Relaxed structures: NaAu2

Biaxial strain was applied to NaAu2 in the (001) plane. Positive strain is tensile. The atoms and the rest of the lattice relaxed, so that the only stress is the imposed one.

NaAu2 (Fd-3m), -0.5% biaxial strain in the (001) plane, relaxed in PBE:
{"group": "I4_1/amd", "origin": 2, "cell": {"a": 5.587, "c": 7.989}, "sites": [["Au", "8c", 0, 0, 0], ["Na", "4b", 0, 0.25, 0.375]]}

NaAu2 (Fd-3m), -1% biaxial strain in the (001) plane, relaxed in PBE:
{"group": "I4_1/amd", "origin": 2, "cell": {"a": 5.559, "c": 8.038}, "sites": [["Au", "8c", 0, 0, 0], ["Na", "4b", 0, 0.25, 0.375]]}

NaAu2 (Fd-3m), -1.5% biaxial strain in the (001) plane, relaxed in PBE:
{"group": "I4_1/amd", "origin": 2, "cell": {"a": 5.531, "c": 8.087}, "sites": [["Au", "8c", 0, 0, 0], ["Na", "4b", 0, 0.25, 0.375]]}

NaAu2 (Fd-3m), -1.5% biaxial strain in the (001) plane, other dimensions held, relaxed in PBE:
{"group": "I4_1/amd", "origin": 2, "cell": {"a": 5.531, "c": 7.94}, "sites": [["Au", "8c", 0, 0, 0], ["Na", "4b", 0, 0.25, 0.375]]}
